Relaxed structures: Mg2Co2Ga3

Biaxial strain was applied to Mg2Co2Ga3 in the (001) plane. Positive strain is tensile. Indices refer to the conventional cell of the ordered crystal (C2/m). The atoms and the rest of the lattice relaxed, so that the only stress is the imposed one.

Mg2Co2Ga3 (C2/m), relaxed in PBEsol (GPAW):
{"group": "C2/m", "cell": {"a": 9.392, "b": 3.708, "c": 6.697, "beta": 113.74}, "sites": [["Co", "4i", 0.1314, 0.5, 0.2014], ["Ga", "2a", 0, 0, 0], ["Ga", "4i", 0.1387, 0, 0.4523], ["Mg", "4i", 0.1497, 0.5, 0.7953]]}

Mg2Co2Ga3 (C2/m), -2% biaxial strain in the (001) plane, relaxed in r2SCAN (VASP):
{"group": "C2/m", "cell": {"a": 9.172, "b": 3.652, "c": 6.734, "beta": 113.21}, "sites": [["Co", "4i", 0.1323, 0.5, 0.2014], ["Ga", "2a", 0, 0, 0], ["Ga", "4i", 0.1377, 0, 0.4514], ["Mg", "4i", 0.1489, 0.5, 0.7939]]}

Mg2Co2Ga3 (C2/m), -2% biaxial strain in the (001) plane, relaxed in PBEsol (GPAW):
{"group": "C2/m", "cell": {"a": 9.204, "b": 3.633, "c": 6.804, "beta": 113.31}, "sites": [["Co", "4i", 0.1341, 0.5, 0.2039], ["Ga", "2a", 0, 0, 0], ["Ga", "4i", 0.1356, 0, 0.4513], ["Mg", "4i", 0.1492, 0.5, 0.7962]]}

Mg2Co2Ga3 (C2/m), -1% biaxial strain in the (001) plane, relaxed in r2SCAN (VASP):
{"group": "C2/m", "cell": {"a": 9.266, "b": 3.69, "c": 6.681, "beta": 113.42}, "sites": [["Co", "4i", 0.1309, 0.5, 0.2003], ["Ga", "2a", 0, 0, 0], ["Ga", "4i", 0.1394, 0, 0.452], ["Mg", "4i", 0.1492, 0.5, 0.7934]]}

Mg2Co2Ga3 (C2/m), -1% biaxial strain in the (001) plane, relaxed in PBEsol (GPAW):
{"group": "C2/m", "cell": {"a": 9.298, "b": 3.671, "c": 6.749, "beta": 113.51}, "sites": [["Co", "4i", 0.1328, 0.5, 0.2026], ["Ga", "2a", 0, 0, 0], ["Ga", "4i", 0.1371, 0, 0.4518], ["Mg", "4i", 0.1495, 0.5, 0.7958]]}

Mg2Co2Ga3 (C2/m), +1% biaxial strain in the (001) plane, relaxed in r2SCAN (VASP):
{"group": "C2/m", "cell": {"a": 9.453, "b": 3.764, "c": 6.588, "beta": 113.98}, "sites": [["Co", "4i", 0.1282, 0.5, 0.1984], ["Ga", "2a", 0, 0, 0], ["Ga", "4i", 0.1429, 0, 0.4525], ["Mg", "4i", 0.1496, 0.5, 0.7925]]}

Mg2Co2Ga3 (C2/m), +1% biaxial strain in the (001) plane, relaxed in PBEsol (GPAW):
{"group": "C2/m", "cell": {"a": 9.486, "b": 3.745, "c": 6.646, "beta": 113.98}, "sites": [["Co", "4i", 0.1301, 0.5, 0.2005], ["Ga", "2a", 0, 0, 0], ["Ga", "4i", 0.1403, 0, 0.4528], ["Mg", "4i", 0.15, 0.5, 0.7949]]}

Mg2Co2Ga3 (C2/m), +2% biaxial strain in the (001) plane, relaxed in r2SCAN (VASP):
{"group": "C2/m", "cell": {"a": 9.547, "b": 3.801, "c": 6.539, "beta": 114.28}, "sites": [["Co", "4i", 0.1269, 0.5, 0.1979], ["Ga", "2a", 0, 0, 0], ["Ga", "4i", 0.1443, 0, 0.4526], ["Mg", "4i", 0.1499, 0.5, 0.7921]]}

Mg2Co2Ga3 (C2/m), +2% biaxial strain in the (001) plane, relaxed in PBEsol (GPAW):
{"group": "C2/m", "cell": {"a": 9.58, "b": 3.782, "c": 6.594, "beta": 114.23}, "sites": [["Co", "4i", 0.1286, 0.5, 0.1997], ["Ga", "2a", 0, 0, 0], ["Ga", "4i", 0.1418, 0, 0.4533], ["Mg", "4i", 0.1503, 0.5, 0.7945]]}

Mg2Co2Ga3 (C2/m), +2% biaxial strain in the (001) plane, other dimensions held, relaxed in r2SCAN (VASP):
{"group": "C2/m", "cell": {"a": 9.547, "b": 3.801, "c": 6.655, "beta": 114.11}, "sites": [["Co", "4i", 0.1269, 0.5, 0.1979], ["Ga", "2a", 0, 0, 0], ["Ga", "4i", 0.1452, 0, 0.4517], ["Mg", "4i", 0.1502, 0.5, 0.7935]]}

Mg2Co2Ga3 (C2/m), +2% biaxial strain in the (001) plane, other dimensions held, relaxed in PBEsol (GPAW):
{"group": "C2/m", "cell": {"a": 9.58, "b": 3.782, "c": 6.72, "beta": 114.17}, "sites": [["Co", "4i", 0.1288, 0.5, 0.1998], ["Ga", "2a", 0, 0, 0], ["Ga", "4i", 0.1426, 0, 0.4518], ["Mg", "4i", 0.1502, 0.5, 0.7954]]}
